Magnetic moments of BaCo2Cr2O8 (R-3)

The starting structure is that of BaNi2V2O8 (R-3), with V replaced by Cr, and Ni replaced by Co.

VASP relaxed the atoms and the lattice in PBE+U, with PBE PAW potentials (O, Cr_pv, Co, Ba_sv_GW), a 520 eV cutoff, Gaussian smearing of 0.05 eV, U = 3.7 eV on Cr d, U = 3.32 eV on Co d and 5×5×5 k-points along the computed cell's own vectors. r2SCAN was run once at that geometry, with no U, from the same starting spins. Its potential for Cr has the 3p shell in the core. The spins are collinear and spin–orbit coupling is left out, so no moment has an orbital part. An atom's moment is the part within a sphere round it, so the atoms' moments needn't add up to the cell's. In a test, such moments on V to Ni lay typically 0.2 to 0.4 μB from measured ordered moments. In a test, a search of spin orders like the one below ended with antiparallel spins for three in four known antiferromagnets, and with parallel ones for seven in eight ferromagnets.

Computing times, on virtual CPUs of a shared server
Method | k-points | Work | Runs | Total CPU time
PBE+U (VASP) | 5×5×5 | 1 cell of 13 atoms, relaxed | 25 | 16 h
r2SCAN (VASP) | 5×5×5 | 1 cell of 13 atoms, fixed geometry | 1 | 18 min
A total includes any relaxation, mostly from another method's geometry, and further runs for band edges, spin states, other properties or references, whose cells and meshes can differ.

The PBE+U formation energy is against the pure elements, each relaxed by the same method but with no U on Cr or Co. It includes the fitted corrections of Wang et al. (2021) that the Materials Project uses: −0.687 eV for each O, −1.999 eV for each Cr and −1.638 eV for each Co. In a test on known compounds, such values lay typically 0.05 eV per atom from measured enthalpies, and over 0.18 in one case of ten. It doesn't show whether the crystal is stable against other compounds.

The crystal is trigonal (R-3). Its 13-atom cell in fractional coordinates:
a, b, c = 4.891, 4.891, 8.508 Å; α, β, γ = 90°, 106.71°, 120°
O 0.7191 0.3595 0.0786
O 0.2809 0.6405 0.9214
O 0.9153 0.1019 0.3657
O 0.5523 0.4504 0.3657
O 0.2637 0.8134 0.3657
O 0.0847 0.8981 0.6343
O 0.4477 0.5496 0.6343
O 0.7363 0.1866 0.6343
Cr 0.8601 0.43 0.2901
Cr 0.1399 0.57 0.7099
Co 0.6651 0.8325 0.4976
Co 0.3349 0.1675 0.5024
Ba 0 0 0

Spin moments in μB, in the same order of atoms:
PBE+U: −0.08 −0.08 −0.06 −0.06 −0.06 −0.06 −0.06 −0.06 2.04 2.04 0.19 0.19 0.00
r2SCAN: −0.05 −0.05 −0.05 −0.05 −0.05 −0.05 −0.05 −0.05 1.88 1.88 0.24 0.24 0.00

Property | Method and value
Net spin moment of the 13-atom cell | PBE+U gives 4.00 μB, r2SCAN gives 4.00 μB
Formation energy | PBE+U gives −1.939 eV/atom
Volume | PBE+U gives 12.79 Å³ per atom

In PBE+U the state given has parallel spins, and a gap at the computed k-points. Its spins started with sizes of 4 μB on Cr and 0.6 μB on Co. The crystal was first relaxed from a start with parallel spins, and two other patterns of signs were then tried at that geometry. The first state is the one given. The nearest other had antiparallel spins that cancel, and lay 1 meV per atom of Cr above it. So small a difference leaves the true order open. The same was done from high starting moments on Co, which ended 13 meV per atom higher, with up to 2.7 μB on Co. The relaxation kept the symmetry of the atoms and their starting spins. Any distortions of under 0.02 Å were then averaged out.